Relaxed structures: Ga2AlAs3

Films of Ga2AlAs3 with (100) faces were cut to different thicknesses. Each has the bulk's composition, and bare surfaces. Indices refer to the conventional cell of the ordered crystal (Imm2). On the cubic axes of the simpler crystal in which Al and Ga aren't told apart, (100) is of the type {110}. The in-plane lattice was held at the bulk's, and all atoms relaxed.

The (100) surface of Ga2AlAs3 (Imm2), 4.1 Å film, relaxed in PBE (GPAW):
12
Lattice="12.2137 0 0 0 5.7497 0 0 0 15.0325" pbc="T T F"
As 0 1.65 6.239
As 4.084 1.663 6.256
As 8.13 1.663 6.256
Ga 2.033 2.655 7.235
Ga 10.181 2.655 7.235
Al 6.107 2.65 7.258
Al 0 5.525 7.775
Ga 4.074 5.53 7.798
Ga 8.14 5.53 7.798
As 2.023 4.538 8.777
As 6.107 4.525 8.794
As 10.191 4.538 8.777

The (100) surface of Ga2AlAs3 (Imm2), 6.1 Å film, relaxed in PBE (GPAW):
18
Lattice="12.2137 0 0 0 5.7497 0 0 0 17.065" pbc="T T F"
As 0 1.407 6.272
As 4.083 1.413 6.255
As 8.131 1.413 6.255
Ga 2.042 2.658 6.883
Al 6.107 2.651 6.895
Ga 10.171 2.658 6.883
Al 0 0.274 8.532
Ga 4.077 0.275 8.532
Ga 8.137 0.275 8.532
As 2.031 4.537 8.532
As 6.107 4.509 8.532
As 10.183 4.537 8.532
Ga 2.042 2.658 10.182
Al 6.107 2.651 10.17
Ga 10.171 2.658 10.182
As 0 1.407 10.793
As 4.083 1.413 10.81
As 8.131 1.413 10.81

The (100) surface of Ga2AlAs3 (Imm2), 8.1 Å film, relaxed in PBE (GPAW):
24
Lattice="12.2137 0 0 0 5.7497 0 0 0 19.0975" pbc="T T F"
As 0 1.414 6.236
As 4.083 1.41 6.237
As 8.131 1.41 6.237
Ga 2.043 2.598 6.979
Al 6.107 2.581 7.005
Ga 10.171 2.598 6.979
Al 0 0.171 8.391
Ga 4.074 0.158 8.409
Ga 8.139 0.158 8.409
As 6.107 4.439 8.6
As 2.023 4.468 8.585
As 10.19 4.468 8.585
As 0 1.564 10.497
As 4.083 1.593 10.513
As 8.13 1.593 10.513
Ga 2.033 3.032 10.688
Al 6.107 3.046 10.706
Ga 10.181 3.032 10.688
Al 0 5.456 12.093
Ga 4.064 5.473 12.118
Ga 8.149 5.473 12.118
As 2.024 4.285 12.86
As 6.107 4.289 12.861
As 10.19 4.285 12.86
